Relaxed structures: HfTi2N3

In HfTi2N3, every Ti atom was replaced by V, Zr or W. Each began in the structure of HfTi2N3, and the atoms and the lattice relaxed within its symmetry.

HfTi2N3 (P21/m), relaxed in PBEsol (our DFT code):
{"group": "P2_1/m", "cell": {"a": 5.293, "b": 3.058, "c": 7.457, "beta": 90.22}, "sites": [["Hf", "2e", 0.0861, 0.25, 0.327], ["N", "2e", 0.0896, 0.25, 0.8412], ["N", "2e", 0.2586, 0.75, 0.5036], ["N", "2e", 0.4219, 0.25, 0.1631], ["Ti", "2e", 0.2613, 0.75, 0.9965], ["Ti", "2e", 0.42, 0.25, 0.6699]]}

HfTi2N3 (P21/m), relaxed in mBEEF (VASP):
{"group": "P2_1/m", "cell": {"a": 5.309, "b": 3.064, "c": 7.474, "beta": 90.22}, "sites": [["Hf", "2e", 0.0865, 0.25, 0.3269], ["N", "2e", 0.0872, 0.25, 0.8392], ["N", "2e", 0.2549, 0.75, 0.5028], ["N", "2e", 0.4195, 0.25, 0.1637], ["Ti", "2e", 0.2614, 0.75, 0.9952], ["Ti", "2e", 0.4207, 0.25, 0.6702]]}

HfTi2N3 (P21/m), relaxed in r2SCAN (our DFT code):
{"group": "P2_1/m", "cell": {"a": 5.332, "b": 3.078, "c": 7.504, "beta": 90.27}, "sites": [["Hf", "2e", 0.0864, 0.25, 0.3264], ["N", "2e", 0.0888, 0.25, 0.84], ["N", "2e", 0.2562, 0.75, 0.503], ["N", "2e", 0.4207, 0.25, 0.1636], ["Ti", "2e", 0.2626, 0.75, 0.9955], ["Ti", "2e", 0.4204, 0.25, 0.6695]]}

HfTi2N3 (P21/m), relaxed in HSE06 (our DFT code):
{"group": "P2_1/m", "cell": {"a": 5.31, "b": 3.06, "c": 7.479, "beta": 90.25}, "sites": [["Hf", "2e", 0.0862, 0.25, 0.3264], ["N", "2e", 0.09, 0.25, 0.8413], ["N", "2e", 0.2581, 0.75, 0.5038], ["N", "2e", 0.4218, 0.25, 0.1631], ["Ti", "2e", 0.263, 0.75, 0.9957], ["Ti", "2e", 0.4209, 0.25, 0.6699]]}

HfTi2N3 (P21/m), relaxed in HSEsol (our DFT code):
{"group": "P2_1/m", "cell": {"a": 5.272, "b": 3.04, "c": 7.431, "beta": 90.21}, "sites": [["Hf", "2e", 0.0861, 0.25, 0.3267], ["N", "2e", 0.0902, 0.25, 0.8418], ["N", "2e", 0.2591, 0.75, 0.504], ["N", "2e", 0.4223, 0.25, 0.1629], ["Ti", "2e", 0.2621, 0.75, 0.9964], ["Ti", "2e", 0.4207, 0.25, 0.6701]]}

HfTi2N3 (P21/m), relaxed in LDA (SIESTA):
{"group": "P2_1/m", "cell": {"a": 5.259, "b": 3.038, "c": 7.414, "beta": 90.22}, "sites": [["Hf", "2e", 0.086, 0.25, 0.3273], ["N", "2e", 0.0891, 0.25, 0.841], ["N", "2e", 0.2581, 0.75, 0.5034], ["N", "2e", 0.4217, 0.25, 0.1632], ["Ti", "2e", 0.2603, 0.75, 0.9966], ["Ti", "2e", 0.4198, 0.25, 0.6696]]}

HfV2N3 (P21/m), relaxed in PBEsol (our DFT code):
{"group": "P2_1/m", "cell": {"a": 5.298, "b": 2.973, "c": 7.288, "beta": 90.54}, "sites": [["Hf", "2e", 0.0945, 0.25, 0.3251], ["N", "2e", 0.0817, 0.25, 0.8463], ["N", "2e", 0.267, 0.75, 0.5075], ["N", "2e", 0.4165, 0.25, 0.1571], ["V", "2e", 0.2677, 0.75, 0.9702], ["V", "2e", 0.4084, 0.25, 0.684]]}

HfV2N3 (P21/m), relaxed in r2SCAN (our DFT code):
{"group": "P2_1/m", "cell": {"a": 5.406, "b": 2.993, "c": 7.286, "beta": 90.55}, "sites": [["Hf", "2e", 0.1021, 0.25, 0.3259], ["N", "2e", 0.0724, 0.25, 0.8429], ["N", "2e", 0.2616, 0.75, 0.5091], ["N", "2e", 0.4145, 0.25, 0.1564], ["V", "2e", 0.2647, 0.75, 0.9616], ["V", "2e", 0.4017, 0.25, 0.6936]]}

HfV2N3 (P21/m), relaxed in HSE06 (our DFT code):
{"group": "P2_1/m", "cell": {"a": 5.413, "b": 2.979, "c": 7.249, "beta": 90.43}, "sites": [["Hf", "2e", 0.1032, 0.25, 0.3262], ["N", "2e", 0.0684, 0.25, 0.8431], ["N", "2e", 0.2605, 0.75, 0.5106], ["N", "2e", 0.4142, 0.25, 0.1552], ["V", "2e", 0.2637, 0.75, 0.9576], ["V", "2e", 0.3987, 0.25, 0.7003]]}

HfV2N3 (P21/m), relaxed in HSEsol (our DFT code):
{"group": "P2_1/m", "cell": {"a": 5.364, "b": 2.96, "c": 7.195, "beta": 90.29}, "sites": [["Hf", "2e", 0.1024, 0.25, 0.3262], ["N", "2e", 0.0689, 0.25, 0.8438], ["N", "2e", 0.2631, 0.75, 0.5105], ["N", "2e", 0.4141, 0.25, 0.1546], ["V", "2e", 0.2632, 0.75, 0.9587], ["V", "2e", 0.4001, 0.25, 0.6994]]}

HfZr2N3 (P21/m), relaxed in PBEsol (our DFT code):
{"group": "P2_1/m", "cell": {"a": 5.559, "b": 3.208, "c": 7.852, "beta": 90.07}, "sites": [["Hf", "2e", 0.084, 0.75, 0.6675], ["N", "2e", 0.079, 0.75, 0.1705], ["N", "2e", 0.2414, 0.25, 0.5017], ["N", "2e", 0.4119, 0.75, 0.8312], ["Zr", "2e", 0.252, 0.25, 0.0013], ["Zr", "2e", 0.4177, 0.75, 0.3337]]}

HfZr2N3 (P21/m), relaxed in HSE06 (our DFT code):
{"group": "P2_1/m", "cell": {"a": 5.58, "b": 3.213, "c": 7.878, "beta": 90.08}, "sites": [["Hf", "2e", 0.0845, 0.75, 0.6677], ["N", "2e", 0.0787, 0.75, 0.1704], ["N", "2e", 0.2406, 0.25, 0.5017], ["N", "2e", 0.4114, 0.75, 0.8311], ["Zr", "2e", 0.2533, 0.25, 0.0014], ["Zr", "2e", 0.4183, 0.75, 0.3335]]}

HfZr2N3 (P21/m), relaxed in HSEsol (our DFT code):
{"group": "P2_1/m", "cell": {"a": 5.546, "b": 3.194, "c": 7.832, "beta": 90.08}, "sites": [["Hf", "2e", 0.0844, 0.75, 0.6676], ["N", "2e", 0.0788, 0.75, 0.1704], ["N", "2e", 0.241, 0.25, 0.5017], ["N", "2e", 0.4117, 0.75, 0.8312], ["Zr", "2e", 0.2529, 0.25, 0.0013], ["Zr", "2e", 0.4181, 0.75, 0.3336]]}

HfW2N3 (P21/m), unstable to distortion according to a learned potential, relaxed in mBEEF (VASP):
{"group": "P2_1/m", "cell": {"a": 5.462, "b": 2.969, "c": 7.719, "beta": 93.48}, "sites": [["Hf", "2e", 0.082, 0.75, 0.6975], ["N", "2e", 0.1156, 0.75, 0.1581], ["N", "2e", 0.2255, 0.25, 0.5118], ["N", "2e", 0.4506, 0.75, 0.8109], ["W", "2e", 0.2736, 0.25, 0.9908], ["W", "2e", 0.4147, 0.75, 0.3714]]}

HfW2N3 (P21/m), unstable to distortion according to a learned potential, relaxed in r2SCAN (our DFT code):
{"group": "P2_1/m", "cell": {"a": 5.512, "b": 2.996, "c": 7.733, "beta": 93.32}, "sites": [["Hf", "2e", 0.082, 0.75, 0.6963], ["N", "2e", 0.1159, 0.75, 0.1587], ["N", "2e", 0.2263, 0.25, 0.5109], ["N", "2e", 0.4513, 0.75, 0.8115], ["W", "2e", 0.2723, 0.25, 0.9901], ["W", "2e", 0.4158, 0.75, 0.3701]]}

HfW2N3 (P21/m), unstable to distortion according to a learned potential, relaxed in HSE06 (our DFT code):
{"group": "P2_1/m", "cell": {"a": 5.46, "b": 2.993, "c": 7.708, "beta": 92.96}, "sites": [["Hf", "2e", 0.0802, 0.75, 0.6948], ["N", "2e", 0.1156, 0.75, 0.1583], ["N", "2e", 0.2275, 0.25, 0.5116], ["N", "2e", 0.4507, 0.75, 0.8128], ["W", "2e", 0.2723, 0.25, 0.9892], ["W", "2e", 0.4158, 0.75, 0.3692]]}

HfW2N3 (P21/m), unstable to distortion according to a learned potential, relaxed in HSEsol (our DFT code):
{"group": "P2_1/m", "cell": {"a": 5.42, "b": 2.977, "c": 7.662, "beta": 92.92}, "sites": [["Hf", "2e", 0.0796, 0.75, 0.6942], ["N", "2e", 0.1156, 0.75, 0.1574], ["N", "2e", 0.2278, 0.25, 0.5115], ["N", "2e", 0.4509, 0.75, 0.8134], ["W", "2e", 0.2717, 0.25, 0.9883], ["W", "2e", 0.4154, 0.75, 0.3686]]}

HfW2N3 (P21/m), unstable to distortion according to a learned potential, relaxed in LDA (SIESTA):
{"group": "P2_1/m", "cell": {"a": 5.389, "b": 2.979, "c": 7.669, "beta": 92.94}, "sites": [["Hf", "2e", 0.078, 0.75, 0.6929], ["N", "2e", 0.1156, 0.75, 0.1548], ["N", "2e", 0.2276, 0.25, 0.5123], ["N", "2e", 0.4502, 0.75, 0.814], ["W", "2e", 0.2703, 0.25, 0.9876], ["W", "2e", 0.4128, 0.75, 0.3671]]}

HfV2N3 (P21/m), held on the lattice of HfTi2N3, relaxed in PBEsol (our DFT code):
{"group": "P2_1/m", "cell": {"a": 5.293, "b": 3.058, "c": 7.457, "beta": 90.23}, "sites": [["Hf", "2e", 0.0967, 0.25, 0.3257], ["N", "2e", 0.0792, 0.25, 0.8435], ["N", "2e", 0.2644, 0.75, 0.5064], ["N", "2e", 0.4205, 0.25, 0.1573], ["V", "2e", 0.2619, 0.75, 0.9674], ["V", "2e", 0.4085, 0.25, 0.6845]]}

HfV2N3 (P21/m), held on the lattice of HfTi2N3, relaxed in r2SCAN (our DFT code):
{"group": "P2_1/m", "cell": {"a": 5.332, "b": 3.078, "c": 7.504, "beta": 90.27}, "sites": [["Hf", "2e", 0.1024, 0.25, 0.3273], ["N", "2e", 0.0694, 0.25, 0.8409], ["N", "2e", 0.2595, 0.75, 0.5078], ["N", "2e", 0.4194, 0.25, 0.1573], ["V", "2e", 0.2583, 0.75, 0.9603], ["V", "2e", 0.4029, 0.25, 0.6931]]}

HfV2N3 (P21/m), held on the lattice of HfTi2N3, relaxed in HSE06 (our DFT code):
{"group": "P2_1/m", "cell": {"a": 5.31, "b": 3.06, "c": 7.479, "beta": 90.25}, "sites": [["Hf", "2e", 0.1032, 0.25, 0.3285], ["N", "2e", 0.0636, 0.25, 0.8412], ["N", "2e", 0.2589, 0.75, 0.5098], ["N", "2e", 0.4171, 0.25, 0.1549], ["V", "2e", 0.258, 0.75, 0.9558], ["V", "2e", 0.4003, 0.25, 0.7018]]}

HfV2N3 (P21/m), held on the lattice of HfTi2N3, relaxed in HSEsol (our DFT code):
{"group": "P2_1/m", "cell": {"a": 5.272, "b": 3.04, "c": 7.431, "beta": 90.22}, "sites": [["Hf", "2e", 0.1026, 0.25, 0.3284], ["N", "2e", 0.0643, 0.25, 0.8419], ["N", "2e", 0.261, 0.75, 0.5099], ["N", "2e", 0.4169, 0.25, 0.1544], ["V", "2e", 0.2577, 0.75, 0.9568], ["V", "2e", 0.4011, 0.25, 0.7011]]}
